Relaxed structures: V3Si

A uniaxial stress strained V3Si along [111]. Positive strain is tensile. The atoms and the rest of the lattice relaxed, so that the only stress is the imposed one.

V3Si (Pm-3n), relaxed in vdW-DF2 (VASP):
{"group": "Pm-3n", "cell": {"a": 4.771}, "sites": [["Si", "2a", 0, 0, 0], ["V", "6c", 0, 0.5, 0.25]]}

V3Si (Pm-3n), -1.5% uniaxial strain along [111], relaxed in r2SCAN (VASP):
{"group": "R-3c", "cell": {"a": 6.657, "c": 7.988}, "sites": [["Si", "6b", 0, 0, 0], ["V", "18e", 0, 0.2529, 0.75]]}

V3Si (Pm-3n), -1.5% uniaxial strain along [111], relaxed in PBEsol (Quantum ESPRESSO):
{"group": "R-3c", "cell": {"a": 6.609, "c": 7.93}, "sites": [["Si", "6b", 0, 0, 0], ["V", "18e", 0, 0.2529, 0.75]]}

V3Si (Pm-3n), -1.5% uniaxial strain along [111], relaxed in vdW-DF2 (VASP):
{"group": "R-3c", "cell": {"a": 6.785, "c": 8.139}, "sites": [["Si", "6b", 0, 0, 0], ["V", "18e", 0, 0.2531, 0.75]]}

V3Si (Pm-3n), -0.75% uniaxial strain along [111], relaxed in r2SCAN (VASP):
{"group": "R-3c", "cell": {"a": 6.639, "c": 8.049}, "sites": [["Si", "6b", 0, 0, 0], ["V", "18e", 0, 0.2516, 0.75]]}

V3Si (Pm-3n), -0.75% uniaxial strain along [111], relaxed in PBEsol (Quantum ESPRESSO):
{"group": "R-3c", "cell": {"a": 6.591, "c": 7.991}, "sites": [["Si", "6b", 0, 0, 0], ["V", "18e", 0, 0.2516, 0.75]]}

V3Si (Pm-3n), -0.75% uniaxial strain along [111], relaxed in vdW-DF2 (VASP):
{"group": "R-3c", "cell": {"a": 6.766, "c": 8.201}, "sites": [["Si", "6b", 0, 0, 0], ["V", "18e", 0, 0.2517, 0.75]]}

V3Si (Pm-3n), +0.75% uniaxial strain along [111], relaxed in r2SCAN (VASP):
{"group": "R-3c", "cell": {"a": 6.604, "c": 8.171}, "sites": [["Si", "6b", 0, 0, 0], ["V", "18e", 0, 0.2481, 0.75]]}

V3Si (Pm-3n), +0.75% uniaxial strain along [111], relaxed in PBEsol (Quantum ESPRESSO):
{"group": "R-3c", "cell": {"a": 6.556, "c": 8.111}, "sites": [["Si", "6b", 0, 0, 0], ["V", "18e", 0, 0.2483, 0.75]]}

V3Si (Pm-3n), +0.75% uniaxial strain along [111], relaxed in vdW-DF2 (VASP):
{"group": "R-3c", "cell": {"a": 6.728, "c": 8.325}, "sites": [["Si", "6b", 0, 0, 0], ["V", "18e", 0, 0.2482, 0.75]]}

V3Si (Pm-3n), +1.5% uniaxial strain along [111], relaxed in r2SCAN (VASP):
{"group": "R-3c", "cell": {"a": 6.587, "c": 8.232}, "sites": [["Si", "6b", 0, 0, 0], ["V", "18e", 0, 0.2467, 0.75]]}

V3Si (Pm-3n), +1.5% uniaxial strain along [111], relaxed in PBEsol (Quantum ESPRESSO):
{"group": "R-3c", "cell": {"a": 6.54, "c": 8.172}, "sites": [["Si", "6b", 0, 0, 0], ["V", "18e", 0, 0.2468, 0.75]]}

V3Si (Pm-3n), +1.5% uniaxial strain along [111], relaxed in vdW-DF2 (VASP):
{"group": "R-3c", "cell": {"a": 6.711, "c": 8.387}, "sites": [["Si", "6b", 0, 0, 0], ["V", "18e", 0, 0.2466, 0.75]]}

V3Si (Pm-3n), +1.5% uniaxial strain along [111], other dimensions held, relaxed in r2SCAN (VASP):
{"group": "R-3c", "cell": {"a": 6.622, "c": 8.232}, "sites": [["Si", "6b", 0, 0, 0], ["V", "18e", 0, 0.2474, 0.75]]}

V3Si (Pm-3n), +1.5% uniaxial strain along [111], other dimensions held, relaxed in PBEsol (Quantum ESPRESSO):
{"group": "R-3c", "cell": {"a": 6.574, "c": 8.172}, "sites": [["Si", "6b", 0, 0, 0], ["V", "18e", 0, 0.2475, 0.75]]}

V3Si (Pm-3n), +1.5% uniaxial strain along [111], other dimensions held, relaxed in vdW-DF2 (VASP):
{"group": "R-3c", "cell": {"a": 6.747, "c": 8.387}, "sites": [["Si", "6b", 0, 0, 0], ["V", "18e", 0, 0.2474, 0.75]]}
